Monoclinic RhAg2Cu2Al5 from first principles

The starting structure is that of AlCu (C2/m), with 2/5 of the Cu replaced by Ag and 1/5 of the Cu replaced by Rh in one ordered arrangement.

We optimised the atoms and lattice with plane-wave PBE in VASP, keeping the symmetry. For comparison we relaxed it with the machine-learned potential SevenNet-l3i5.

Computing times, on virtual CPUs of a shared server
Method | k-points | One run
PBE (VASP) | 8×8×8 | 3.5 min on 4 CPUs
SevenNet-l3i5 | n/a | under 1 s on 1 CPU
One run is the wall time to compute the 10-atom cell from scratch, at fixed geometry with those k-points, plus any analysis of its bands, orbitals and charges, which differs between methods.

The density of states is a broadened average over interpolated bands, and can be 20% or more from the value at the Fermi level itself. The k-mesh alone can make changes of about 3% in the density of states, so its trend here is hardly resolved.

Method | Formation energy (eV/atom) | Volume per atom (Å³) | Bulk modulus (GPa) | Density of states at E_F (states/eV per atom)
PBE | −0.280 | 15.78 | n/a | 0.26
SevenNet-l3i5 | −0.293 | 15.90 | 109 | n/a

It has no band gap in PBE.

At 0 K, SevenNet-l3i5 finds no imaginary vibration in a supercell of 80 atoms.

{"space_group": "Cm (No. 8)", "abc_angstrom": [12.701, 4.185, 7.052], "angles": [90, 122.67, 90], "sites": [["Al", "2a", 0.4988, 0, 0.497], ["Al", "2a", 0.159, 0, 0.8505], ["Al", "2a", 0.8524, 0, 0.1568], ["Al", "2a", 0.3897, 0, 0.7639], ["Al", "2a", 0.597, 0, 0.2277], ["Cu", "2a", 0.0015, 0, 0.9906], ["Cu", "2a", 0.914, 0, 0.5726], ["Rh", "2a", 0.0848, 0, 0.4356], ["Ag", "2a", 0.2536, 0, 0.2844], ["Ag", "2a", 0.7493, 0, 0.7209]]}